Orthorhombic CsRbMgI4 from first principles

This crystal was modelled from Cs2MgI4 (I4/mmm) by replacing 50% of the Cs by Rb in an ordered pattern, then rearranging the Rb and Cs atoms into a pattern of space group Cmmm.

HSE06: hybrid DFT (VASP), gave the structure
r2SCAN: meta-GGA DFT (VASP), relaxed for itself
PET-MAD-S 1.6: machine-learned potential, relaxed for itself

Computing times, on virtual CPUs of a shared Intel Xeon server
Method | k-points | One run
HSE06 (VASP) | 2×2×2 | not given
r2SCAN (VASP) | 3×3×3 | not given
r2SCAN+rVV10 (VASP) | 3×3×3 | not given
TASK (GPAW) | 3×3×3 | 4.5 min on 8 CPUs
B1WC (VASP) | 2×2×2 | not given
PET-MAD-S 1.6 | n/a | under 1 s on 1 CPU
One run is the wall time to compute the 14-atom cell from scratch, at fixed geometry with those k-points, plus any analysis of its bands, orbitals and charges, which differs between methods. Semilocal runs correct the energies, forces and stresses of HSE06 (VASP) for a coarse k-mesh, and a single run's time leaves them out.

Spin-orbit coupling is left out of the properties listed below, though the crystal holds I. The formation energy's elemental references include the I2 molecule. The HSE06 k-mesh is coarse, which can put its gap about 0.05 eV off.

data_CsRbMgI4
_symmetry_space_group_name_H-M 'Cmmm'
_symmetry_Int_Tables_number 65
_cell_length_a 8.304
_cell_length_b 18.596
_cell_length_c 8.308
_cell_angle_alpha 90
_cell_angle_beta 90
_cell_angle_gamma 90
loop_
_atom_site_label
_atom_site_fract_x
_atom_site_fract_y
_atom_site_fract_z
Mg1 0 0 0
Mg2 0 0.5 0.5
I1 0.2523 0 0.2462
I2 0 0.1574 0
I3 0 0.3455 0.5
Rb1 0 0.3618 0
Cs1 0 0.1406 0.5

Mg has 6 I at 2.87 to 2.95 Å.

Property | HSE06 | r2SCAN | PET-MAD-S 1.6
Band gap (eV) | 3.57 | 3.23 | n/a
Formation energy (eV/atom) | −1.515 | −1.650 | −1.666
Volume per atom (Å³) | 45.82 | 45.41 | 45.33
Harmonic-mean electron mass (m_e) | n/a | 0.480 | n/a

In HSE06 the gap is direct in this ordered cell; the valence edge is mainly I p; the conduction edge is mainly Mg s and I s. TASK in the program GPAW disagrees on the harmonic-mean electron mass, giving 0.725 m_e. Local-orbital vdW-DF2 in the program SIESTA disagrees on the band gap, giving 2.22 eV.

At 0 K, PBEsol in the program VASP finds a vibration that is very soft or unstable.